Relaxed structures: SnGeSi6

In SnGeSi6, one Ge atom in 4 was replaced by P or Sb. All runs used one cell of 32 atoms, in which the atoms and the lattice relaxed.

P substituting for Ge in SnGeSi6 (P-42m), 1 in 4, relaxed in PBE (GPAW):
{"group": "I-42m", "cell": {"a": 11.22, "c": 11.346}, "sites": [["Ge", "2b", 0, 0, 0.5], ["Ge", "4c", 0, 0.5, 0], ["P", "2a", 0, 0, 0], ["Si", "8i", 0.1172, 0.1172, 0.1303], ["Si", "8i", 0.1217, 0.1217, 0.6328], ["Si", "16j", 0.0017, 0.249, 0.7512], ["Si", "16j", 0.1199, 0.3785, 0.3659], ["Sn", "8i", 0.2486, 0.2486, 0.9987]]}

Sb substituting for Ge in SnGeSi6 (P-42m), 1 in 4, relaxed in PBE (GPAW):
{"group": "I-42m", "cell": {"a": 11.308, "c": 11.42}, "sites": [["Ge", "2b", 0, 0, 0.5], ["Ge", "4c", 0, 0.5, 0], ["Sb", "2a", 0, 0, 0], ["Si", "8i", 0.1202, 0.1202, 0.6325], ["Si", "8i", 0.1287, 0.1287, 0.1422], ["Si", "16j", 0.0012, 0.2522, 0.7473], ["Si", "16j", 0.1194, 0.3796, 0.8676], ["Sn", "8i", 0.2484, 0.2484, 0.4984]]}
